Relaxed structures: CoNiSi2

In CoNiSi2, every Si atom was replaced by Al, Ge or Sn. Each began in the structure of CoNiSi2, and the atoms and the lattice relaxed within its symmetry.

CoNiSi2 (P21/m), spin-polarized, relaxed in r2SCAN:
{"group": "P2_1/m", "cell": {"a": 4.711, "b": 2.848, "c": 6.623, "beta": 90.03}, "sites": [["Co", "2e", 0.1624, 0.75, 0.6274], ["Ni", "2e", 0.1601, 0.75, 0.1221], ["Si", "2e", 0.34, 0.25, 0.3789], ["Si", "2e", 0.3435, 0.25, 0.8721]]}

CoNiSi2 (P21/m), spin-polarized, relaxed in PBEsol:
{"group": "P2_1/m", "cell": {"a": 4.703, "b": 2.848, "c": 6.619, "beta": 90.1}, "sites": [["Co", "2e", 0.1632, 0.75, 0.871], ["Ni", "2e", 0.1598, 0.75, 0.3787], ["Si", "2e", 0.337, 0.25, 0.1201], ["Si", "2e", 0.3437, 0.25, 0.6289]]}

CoNiSi2 (P21/m), spin-polarized, relaxed in HSE06:
{"group": "P2_1/m", "cell": {"a": 4.704, "b": 2.864, "c": 6.588, "beta": 90.15}, "sites": [["Co", "2e", 0.1608, 0.75, 0.6253], ["Ni", "2e", 0.1602, 0.75, 0.1228], ["Si", "2e", 0.3401, 0.25, 0.8723], ["Si", "2e", 0.3403, 0.25, 0.3781]]}

CoNiAl2 (P21/m), relaxed in PBEsol:
{"group": "P2_1/m", "cell": {"a": 5.015, "b": 2.662, "c": 7.202, "beta": 90.21}, "sites": [["Al", "2e", 0.335, 0.25, 0.8714], ["Al", "2e", 0.3428, 0.25, 0.3769], ["Co", "2e", 0.1468, 0.75, 0.6204], ["Ni", "2e", 0.1497, 0.75, 0.1262]]}

CoNiAl2 (P21/m), relaxed in HSE06:
{"group": "P2_1/m", "cell": {"a": 5.054, "b": 2.693, "c": 7.078, "beta": 90.23}, "sites": [["Al", "2e", 0.3325, 0.25, 0.8669], ["Al", "2e", 0.3398, 0.25, 0.3802], ["Co", "2e", 0.1503, 0.75, 0.6203], ["Ni", "2e", 0.1549, 0.75, 0.125]]}

CoNiGe2 (P21/m), relaxed in r2SCAN:
{"group": "P2_1/m", "cell": {"a": 4.793, "b": 3.221, "c": 6.584, "beta": 90.34}, "sites": [["Co", "2e", 0.1631, 0.75, 0.864], ["Ge", "2e", 0.3256, 0.25, 0.117], ["Ge", "2e", 0.3373, 0.25, 0.6312], ["Ni", "2e", 0.1603, 0.75, 0.3854]]}

CoNiGe2 (P21/m), relaxed in PBEsol:
{"group": "P2_1/m", "cell": {"a": 4.809, "b": 3.176, "c": 6.57, "beta": 90.34}, "sites": [["Co", "2e", 0.1618, 0.75, 0.8655], ["Ge", "2e", 0.3262, 0.25, 0.1179], ["Ge", "2e", 0.3375, 0.25, 0.6304], ["Ni", "2e", 0.1585, 0.75, 0.3833]]}

CoNiGe2 (P21/m), relaxed in HSE06:
{"group": "P2_1/m", "cell": {"a": 4.771, "b": 3.223, "c": 6.534, "beta": 90.26}, "sites": [["Co", "2e", 0.1641, 0.75, 0.8652], ["Ge", "2e", 0.3237, 0.25, 0.1156], ["Ge", "2e", 0.3358, 0.25, 0.632], ["Ni", "2e", 0.1604, 0.75, 0.3846]]}

CoNiSn2 (P21/m), unstable to distortion according to a learned potential, relaxed in PBEsol:
{"group": "P2_1/m", "cell": {"a": 5.208, "b": 3.465, "c": 7.085, "beta": 91.98}, "sites": [["Co", "2e", 0.1625, 0.75, 0.8596], ["Ni", "2e", 0.1622, 0.75, 0.3704], ["Sn", "2e", 0.3166, 0.25, 0.115], ["Sn", "2e", 0.3226, 0.25, 0.6238]]}

CoNiSn2 (P21/m), unstable to distortion according to a learned potential, relaxed in HSE06:
{"group": "P2_1/m", "cell": {"a": 5.17, "b": 3.512, "c": 7.073, "beta": 90.53}, "sites": [["Co", "2e", 0.1679, 0.75, 0.8652], ["Ni", "2e", 0.1629, 0.75, 0.3806], ["Sn", "2e", 0.3125, 0.25, 0.1168], ["Sn", "2e", 0.3236, 0.25, 0.6294]]}

CoNiAl2 (P21/m), held on the lattice of CoNiSi2, relaxed in r2SCAN:
{"group": "P2_1/m", "cell": {"a": 4.712, "b": 2.848, "c": 6.622, "beta": 90.03}, "sites": [["Al", "2e", 0.343, 0.25, 0.8751], ["Al", "2e", 0.3511, 0.25, 0.3735], ["Co", "2e", 0.1459, 0.75, 0.6196], ["Ni", "2e", 0.1455, 0.75, 0.1276]]}

CoNiAl2 (P21/m), held on the lattice of CoNiSi2, relaxed in PBEsol:
{"group": "P2_1/m", "cell": {"a": 4.703, "b": 2.848, "c": 6.62, "beta": 90.1}, "sites": [["Al", "2e", 0.3423, 0.25, 0.6247], ["Al", "2e", 0.3498, 0.25, 0.1264], ["Co", "2e", 0.1459, 0.75, 0.8798], ["Ni", "2e", 0.1456, 0.75, 0.3724]]}

CoNiAl2 (P21/m), held on the lattice of CoNiSi2, relaxed in HSE06:
{"group": "P2_1/m", "cell": {"a": 4.705, "b": 2.865, "c": 6.586, "beta": 90.14}, "sites": [["Al", "2e", 0.3396, 0.25, 0.8725], ["Al", "2e", 0.3461, 0.25, 0.3748], ["Co", "2e", 0.1506, 0.75, 0.6197], ["Ni", "2e", 0.1492, 0.75, 0.1261]]}
